Relaxed structures: Cu3AsS4

In Cu3AsS4, one Cu atom in 12 was replaced by Si or Mo. All runs used one cell of 32 atoms, in which the atoms and the lattice relaxed.

Si substituting for Cu in Cu3AsS4 (P-43m), 1 in 12, relaxed in r2SCAN:
{"group": "I-42m", "cell": {"a": 10.706, "c": 10.449}, "sites": [["As", "8i", 0.2465, 0.2465, 0.5083], ["Cu", "2b", 0, 0, 0.5], ["Cu", "4c", 0, 0.5, 0], ["Cu", "16j", 0.0144, 0.2487, 0.2474], ["S", "8i", 0.1037, 0.1037, 0.8634], ["S", "8i", 0.1245, 0.1245, 0.3838], ["S", "16j", 0.1164, 0.3686, 0.6319], ["Si", "2a", 0, 0, 0]]}

Si substituting for Cu in Cu3AsS4 (P-43m), 1 in 12, relaxed in PBEsol:
{"group": "I-42m", "cell": {"a": 10.608, "c": 10.384}, "sites": [["As", "8i", 0.2474, 0.2474, 0.5076], ["Cu", "2b", 0, 0, 0.5], ["Cu", "4c", 0, 0.5, 0], ["Cu", "16j", 0.0137, 0.249, 0.2474], ["S", "8i", 0.1053, 0.1053, 0.8621], ["S", "8i", 0.1234, 0.1234, 0.3814], ["S", "16j", 0.1149, 0.3708, 0.6324], ["Si", "2a", 0, 0, 0]]}

Mo substituting for Cu in Cu3AsS4 (P-43m), 1 in 12, relaxed in r2SCAN:
{"group": "I-42m", "cell": {"a": 10.779, "c": 10.425}, "sites": [["As", "8i", 0.2438, 0.2438, 0.5039], ["Cu", "2b", 0, 0, 0.5], ["Cu", "4c", 0, 0.5, 0], ["Cu", "16j", 0.011, 0.2514, 0.2486], ["Mo", "2a", 0, 0, 0], ["S", "8i", 0.1112, 0.1112, 0.8604], ["S", "8i", 0.1218, 0.1218, 0.3805], ["S", "16j", 0.1182, 0.3712, 0.63]]}

Mo substituting for Cu in Cu3AsS4 (P-43m), 1 in 12, relaxed in PBEsol:
{"group": "I-42m", "cell": {"a": 10.67, "c": 10.354}, "sites": [["As", "8i", 0.2447, 0.2447, 0.5031], ["Cu", "2b", 0, 0, 0.5], ["Cu", "4c", 0, 0.5, 0], ["Cu", "16j", 0.0094, 0.2514, 0.2488], ["Mo", "2a", 0, 0, 0], ["S", "8i", 0.113, 0.113, 0.8607], ["S", "8i", 0.1207, 0.1207, 0.3776], ["S", "16j", 0.1171, 0.3739, 0.6305]]}
